Computed properties of Hg2SiS4 (I-4)

The starting structure is a calculated one from the Open Quantum Materials Database.

Method
Our DFT code relaxed the cell in r2SCAN, with our DFT code's soft PAW datasets, plane waves to 500 eV, Gaussian smearing of 0.02 eV. That geometry also served for the hybrid HSE06 (our DFT code). A copy was also relaxed with PBEsol (our DFT code).

Computing times, on virtual CPUs of a shared AMD EPYC server
Method | k-points | One run
r2SCAN (our DFT code) | 6×6×6 | 45 s on 1 CPU
PBEsol (our DFT code) | 6×6×6 | 29 s on 1 CPU
TASK (GPAW) | 6×6×6 | not given
LMBJ (VASP) | 6×6×6 | not given
HSE06 (our DFT code) | 4×4×4 | 76 s on 1 CPU
r2SCANh (our DFT code) | 4×4×4 | 58 s on 2 CPUs
One run is the wall time to compute the 7-atom cell from scratch, at fixed geometry with those k-points, plus any analysis of its bands, orbitals and charges, which differs between methods.

Spin-orbit coupling is left out of the properties listed below, though the crystal holds Hg. The formation energy's elemental references include the S8 molecule.

Structure
data_Hg2SiS4
_symmetry_space_group_name_H-M 'I-4'
_symmetry_Int_Tables_number 82
_cell_length_a 5.463
_cell_length_b 5.463
_cell_length_c 10.936
_cell_angle_alpha 90
_cell_angle_beta 90
_cell_angle_gamma 90
loop_
_atom_site_label
_atom_site_fract_x
_atom_site_fract_y
_atom_site_fract_z
Si1 0 0 0.5
S1 0.1879 0.2417 0.3781
Hg1 0 0 0
Hg2 0.5 0 0.25

Si has 4 S at 2.14 Å; Hg has 4 S at 2.57 to 2.58 Å.

Stability
At 0 K, r2SCAN finds no imaginary vibration at the zone centre.

Properties
Property | Method and value
Band gap (eV) | r2SCAN gives 1.56, HSE06 gives 2.19, PBEsol gives 1.22
Formation energy (eV/atom) | r2SCAN gives −0.469, PBEsol gives −0.413
Volume per atom (Å³) | r2SCAN gives 23.31, PBEsol gives 22.45
Mean static permittivity | r2SCAN gives 15.7, PBEsol gives 15.2
Bulk modulus (GPa) | PBEsol gives 36
Harmonic-mean electron mass (m_e) | r2SCAN gives 0.244, PBEsol gives 0.204

In r2SCAN the gap is indirect; the valence edge is mainly S p; the conduction edge is mainly Hg s and S p.